Relaxed structures: Ag2SiTe3

Shear strain was applied to Ag2SiTe3 between [100] and [010]. The strain is the decrease of the right angle between them, in hundredths of a radian. Indices refer to the conventional cell of the ordered crystal (Cm). Only the atoms relaxed in the strained cells.

Ag2SiTe3 (Cm), relaxed in r2SCAN (VASP):
{"group": "Cm", "cell": {"a": 7.8, "b": 13.257, "c": 7.612, "beta": 109.78}, "sites": [["Ag", "2a", 0.2077, 0, 0.4692], ["Ag", "2a", 0.2367, 0.5, 0.981], ["Ag", "4b", 0.2216, 0.3325, 0.4672], ["Si", "4b", 0.2366, 0.1653, 0.0037], ["Te", "2a", 0.3327, 0, 0.8635], ["Te", "2a", 0.3452, 0.5, 0.3579], ["Te", "4b", 0.3497, 0.1639, 0.3488], ["Te", "4b", 0.3689, 0.3155, 0.8598]]}

Ag2SiTe3 (Cm), +2.25% shear strain between [100] and [010], relaxed in r2SCAN (VASP):
12
Lattice="3.8308 -6.5786 0.0276 3.9758 6.6688 0.0286 -2.6336 -0.031 7.1433" pbc="T T T"
Si 3.737 -5.477 0.052
Si 3.797 -1.098 0.052
Te 3.772 -1.136 2.525
Te -0.118 1.101 2.498
Te 3.757 3.326 2.592
Ag 2.475 1.119 3.343
Ag 2.316 -3.283 3.379
Ag 2.525 5.557 3.38
Te 2.257 -3.314 6.203
Te -1.337 -0.926 6.161
Te 2.598 0.852 6.164
Ag 1.272 3.269 7.038

Ag2SiTe3 (Cm), +2.25% shear strain between [100] and [010], relaxed in PBEsol (GPAW):
12
Lattice="3.8392 -6.4119 -0.0012 3.9846 6.4999 -0.0013 -2.6923 -0.0302 7.0343" pbc="T T T"
Te 3.76 -1.117 2.468
Te -0.121 1.067 2.474
Te 3.778 3.23 2.572
Ag 2.318 -3.214 3.348
Ag 2.432 1.071 3.269
Ag 2.472 5.422 3.26
Te -1.455 -0.958 6.019
Te 2.506 0.885 6.021
Te 2.347 -3.22 6.094
Ag 1.249 3.213 6.937
Si 1.041 -5.351 7.009
Si 1.08 -1.098 7.006

Ag2SiTe3 (Cm), +4.5% shear strain between [100] and [010], relaxed in r2SCAN (VASP):
12
Lattice="3.7583 -6.5335 0.0271 4.0483 6.7139 0.0291 -2.6336 -0.0621 7.1433" pbc="T T T"
Si 3.67 -5.427 0.053
Si 3.786 -1.05 0.051
Te 3.773 -1.096 2.526
Te -0.102 1.09 2.501
Te 3.797 3.371 2.591
Ag 2.492 1.176 3.334
Ag 2.286 -3.223 3.36
Ag 2.592 5.612 3.401
Te 2.216 -3.295 6.195
Te -1.354 -0.962 6.18
Te 2.613 0.861 6.158
Ag 1.279 3.242 7.037

Ag2SiTe3 (Cm), +4.5% shear strain between [100] and [010], relaxed in PBEsol (GPAW):
12
Lattice="3.7665 -6.368 -0.0012 4.0572 6.5439 -0.0013 -2.6923 -0.0605 7.0343" pbc="T T T"
Te 3.747 -1.089 2.464
Te -0.104 1.05 2.474
Te 3.816 3.264 2.575
Ag 2.284 -3.17 3.345
Ag 2.449 1.119 3.272
Ag 2.529 5.472 3.261
Te -1.476 -0.996 6.023
Te 2.525 0.895 6.024
Te 2.314 -3.195 6.093
Ag 1.282 3.22 6.938
Si 0.979 -5.324 7.007
Si 1.061 -1.075 7

Ag2SiTe3 (Cm), +6.75% shear strain between [100] and [010], relaxed in r2SCAN (VASP):
12
Lattice="3.6857 -6.4883 0.0265 4.1208 6.7591 0.0297 -2.6336 -0.0931 7.1433" pbc="T T T"
Si 3.779 -1.005 0.05
Si 3.608 -5.384 0.06
Te 3.794 -1.034 2.528
Te -0.077 1.096 2.51
Te 3.842 3.439 2.584
Ag 2.267 -3.136 3.31
Ag 2.52 1.255 3.321
Ag 2.675 5.688 3.45
Te 2.636 0.854 6.146
Te 2.149 -3.288 6.166
Te -1.363 -1.005 6.219
Ag 1.214 3.129 7.043

Ag2SiTe3 (Cm), +6.75% shear strain between [100] and [010], relaxed in PBEsol (GPAW):
12
Lattice="3.6939 -6.324 -0.0012 4.1299 6.5879 -0.0013 -2.6923 -0.0907 7.0343" pbc="T T T"
Te 3.735 -1.056 2.46
Te -0.087 1.038 2.471
Te 3.855 3.299 2.579
Ag 2.251 -3.122 3.345
Ag 2.464 1.169 3.276
Ag 2.588 5.524 3.259
Te -1.496 -1.036 6.028
Te 2.538 0.9 6.028
Te 2.285 -3.176 6.095
Ag 1.317 3.228 6.941
Si 0.913 -5.3 7
Si 1.039 -1.058 6.993
